Relaxed structures: PdZn3

In PdZn3, every Pd atom was replaced by Li, Pt or Au. Each began in the structure of PdZn3, and the atoms and the lattice relaxed within its symmetry.

PdZn3 (P63/mmc), relaxed in r2SCAN (our DFT code):
{"group": "P6_3/mmc", "cell": {"a": 5.408, "c": 4.379}, "sites": [["Pd", "2d", "1/3", "2/3", 0.75], ["Zn", "6h", 0.1672, 0.3344, 0.25]]}

PdZn3 (P63/mmc), relaxed in PBEsol (our DFT code):
{"group": "P6_3/mmc", "cell": {"a": 5.378, "c": 4.363}, "sites": [["Pd", "2d", "1/3", "2/3", 0.75], ["Zn", "6h", 0.1673, 0.3345, 0.25]]}

PdZn3 (P63/mmc), relaxed in optB86b-vdW (VASP):
{"group": "P6_3/mmc", "cell": {"a": 5.436, "c": 4.404}, "sites": [["Pd", "2d", "1/3", "2/3", 0.75], ["Zn", "6h", 0.1673, 0.3346, 0.25]]}

PdZn3 (P63/mmc), relaxed in r2SCAN+SOC (our DFT code):
{"group": "P6_3/mmc", "cell": {"a": 5.408, "c": 4.379}, "sites": [["Pd", "2d", "1/3", "2/3", 0.75], ["Zn", "6h", 0.1672, 0.3344, 0.25]]}

PdZn3 (P63/mmc), relaxed in OFR2 (VASP):
{"group": "P6_3/mmc", "cell": {"a": 5.377, "c": 4.366}, "sites": [["Pd", "2d", "1/3", "2/3", 0.75], ["Zn", "6h", 0.1671, 0.3341, 0.25]]}

PdZn3 (P63/mmc), relaxed in HSE06 (our DFT code):
{"group": "P6_3/mmc", "cell": {"a": 5.437, "c": 4.466}, "sites": [["Pd", "2d", "1/3", "2/3", 0.75], ["Zn", "6h", 0.1683, 0.3365, 0.25]]}

PdZn3 (P63/mmc), relaxed in HSE12s (our DFT code):
{"group": "P6_3/mmc", "cell": {"a": 5.449, "c": 4.475}, "sites": [["Pd", "2d", "1/3", "2/3", 0.75], ["Zn", "6h", 0.1686, 0.3371, 0.25]]}

LiZn3 (P63/mmc), relaxed in r2SCAN+SOC (our DFT code):
{"group": "P6_3/mmc", "cell": {"a": 5.435, "c": 4.306}, "sites": [["Li", "2d", "1/3", "2/3", 0.75], ["Zn", "6h", 0.1673, 0.3345, 0.25]]}

LiZn3 (P63/mmc), relaxed in HSE06 (our DFT code):
{"group": "P6_3/mmc", "cell": {"a": 5.511, "c": 4.411}, "sites": [["Li", "2d", "1/3", "2/3", 0.75], ["Zn", "6h", 0.1676, 0.3352, 0.25]]}

LiZn3 (P63/mmc), relaxed in HSE12s (our DFT code):
{"group": "P6_3/mmc", "cell": {"a": 5.544, "c": 4.437}, "sites": [["Li", "2d", "1/3", "2/3", 0.75], ["Zn", "6h", 0.1676, 0.3353, 0.25]]}

PtZn3 (P63/mmc), relaxed in PBEsol (our DFT code):
{"group": "P6_3/mmc", "cell": {"a": 5.386, "c": 4.396}, "sites": [["Pt", "2d", "1/3", "2/3", 0.75], ["Zn", "6h", 0.1679, 0.3357, 0.25]]}

PtZn3 (P63/mmc), relaxed in optB86b-vdW (VASP):
{"group": "P6_3/mmc", "cell": {"a": 5.441, "c": 4.438}, "sites": [["Pt", "2d", "1/3", "2/3", 0.75], ["Zn", "6h", 0.1679, 0.3358, 0.25]]}

PtZn3 (P63/mmc), relaxed in r2SCAN+SOC (our DFT code):
{"group": "P6_3/mmc", "cell": {"a": 5.412, "c": 4.407}, "sites": [["Pt", "2d", "1/3", "2/3", 0.75], ["Zn", "6h", 0.168, 0.336, 0.25]]}

PtZn3 (P63/mmc), relaxed in OFR2 (VASP):
{"group": "P6_3/mmc", "cell": {"a": 5.389, "c": 4.401}, "sites": [["Pt", "2d", "1/3", "2/3", 0.75], ["Zn", "6h", 0.1676, 0.3353, 0.25]]}

PtZn3 (P63/mmc), relaxed in HSE06 (our DFT code):
{"group": "P6_3/mmc", "cell": {"a": 5.438, "c": 4.479}, "sites": [["Pt", "2d", "1/3", "2/3", 0.75], ["Zn", "6h", 0.1689, 0.3378, 0.25]]}

PtZn3 (P63/mmc), relaxed in HSE12s (our DFT code):
{"group": "P6_3/mmc", "cell": {"a": 5.448, "c": 4.484}, "sites": [["Pt", "2d", "1/3", "2/3", 0.75], ["Zn", "6h", 0.1693, 0.3385, 0.25]]}

AuZn3 (P63/mmc), relaxed in r2SCAN (our DFT code):
{"group": "P6_3/mmc", "cell": {"a": 5.572, "c": 4.403}, "sites": [["Au", "2d", "1/3", "2/3", 0.75], ["Zn", "6h", 0.1652, 0.3304, 0.25]]}

AuZn3 (P63/mmc), relaxed in PBEsol (our DFT code):
{"group": "P6_3/mmc", "cell": {"a": 5.537, "c": 4.392}, "sites": [["Au", "2d", "1/3", "2/3", 0.75], ["Zn", "6h", 0.1653, 0.3307, 0.25]]}

AuZn3 (P63/mmc), relaxed in r2SCAN+SOC (our DFT code):
{"group": "P6_3/mmc", "cell": {"a": 5.562, "c": 4.403}, "sites": [["Au", "2d", "1/3", "2/3", 0.75], ["Zn", "6h", 0.1656, 0.3312, 0.25]]}

AuZn3 (P63/mmc), relaxed in HSE06 (our DFT code):
{"group": "P6_3/mmc", "cell": {"a": 5.633, "c": 4.452}, "sites": [["Au", "2d", "1/3", "2/3", 0.75], ["Zn", "6h", 0.1666, 0.3331, 0.25]]}

AuZn3 (P63/mmc), relaxed in HSE12s (our DFT code):
{"group": "P6_3/mmc", "cell": {"a": 5.648, "c": 4.463}, "sites": [["Au", "2d", "1/3", "2/3", 0.75], ["Zn", "6h", 0.1669, 0.3339, 0.25]]}

AuZn3 (P63/mmc), held on the lattice of PdZn3, relaxed in r2SCAN (our DFT code):
{"group": "P6_3/mmc", "cell": {"a": 5.409, "c": 4.379}, "sites": [["Au", "2d", "1/3", "2/3", 0.75], ["Zn", "6h", 0.1647, 0.3294, 0.25]]}

AuZn3 (P63/mmc), held on the lattice of PdZn3, relaxed in PBEsol (our DFT code):
{"group": "P6_3/mmc", "cell": {"a": 5.378, "c": 4.363}, "sites": [["Au", "2d", "1/3", "2/3", 0.75], ["Zn", "6h", 0.1647, 0.3295, 0.25]]}

AuZn3 (P63/mmc), held on the lattice of PdZn3, relaxed in r2SCAN+SOC (our DFT code):
{"group": "P6_3/mmc", "cell": {"a": 5.407, "c": 4.379}, "sites": [["Au", "2d", "1/3", "2/3", 0.75], ["Zn", "6h", 0.165, 0.3299, 0.25]]}

AuZn3 (P63/mmc), held on the lattice of PdZn3, relaxed in HSE06 (our DFT code):
{"group": "P6_3/mmc", "cell": {"a": 5.437, "c": 4.466}, "sites": [["Au", "2d", "1/3", "2/3", 0.75], ["Zn", "6h", 0.1657, 0.3315, 0.25]]}

AuZn3 (P63/mmc), held on the lattice of PdZn3, relaxed in HSE12s (our DFT code):
{"group": "P6_3/mmc", "cell": {"a": 5.45, "c": 4.475}, "sites": [["Au", "2d", "1/3", "2/3", 0.75], ["Zn", "6h", 0.166, 0.332, 0.25]]}
